SrRuPt (Imma)

SrRuPt was derived from SrFePt (Imma; itself made from ScIr2 by substitution) by replacing Fe by Ru.

VASP relaxed the cell in PBEsol, with PBE PAW potentials (Sr_sv, Ru_pv, Pt), a 500 eV cutoff, Gaussian smearing of 0.1 eV. That geometry also served for rSCAN (VASP). A copy was also relaxed with the machine-learned potential SevenNet-0.

Computing times, on virtual CPUs of a shared server
Method | k-points | One run
PBEsol (VASP) | 9×9×9 | 2.7 min on 2 CPUs
rSCAN (VASP) | 9×9×9 | 3.1 min on 12 CPUs
SevenNet-0 | n/a | under 1 s on 1 CPU
One run is the wall time to compute the 6-atom cell from scratch, at fixed geometry with those k-points, plus any analysis of its bands, orbitals and charges, which differs between methods.

The density of states is a broadened average over interpolated bands, and can be 20% or more from the value at the Fermi level itself.

data_SrRuPt
_symmetry_space_group_name_H-M 'Imma'
_symmetry_Int_Tables_number 74
_cell_length_a 5.044
_cell_length_b 5.558
_cell_length_c 8.1
_cell_angle_alpha 90
_cell_angle_beta 90
_cell_angle_gamma 90
loop_
_atom_site_label
_atom_site_fract_x
_atom_site_fract_y
_atom_site_fract_z
Ru1 0.25 0.25 0.25
Sr1 0 0.75 0.1261
Pt1 0 0 0.5

Formation energy (eV/atom): PBEsol gives −0.251, SevenNet-0 gives −0.277
Volume per atom (Å³): PBEsol gives 18.92, SevenNet-0 gives 19.92
Bulk modulus (GPa): SevenNet-0 gives 133
Density of states at E_F (states/eV per atom): PBEsol gives 0.71, rSCAN gives 0.64

It has no band gap in PBEsol, and the states at the Fermi level are mainly Ru d.

At 0 K, SevenNet-0 finds it unstable, with imaginary vibration at the zone centre (down to 162i cm⁻¹).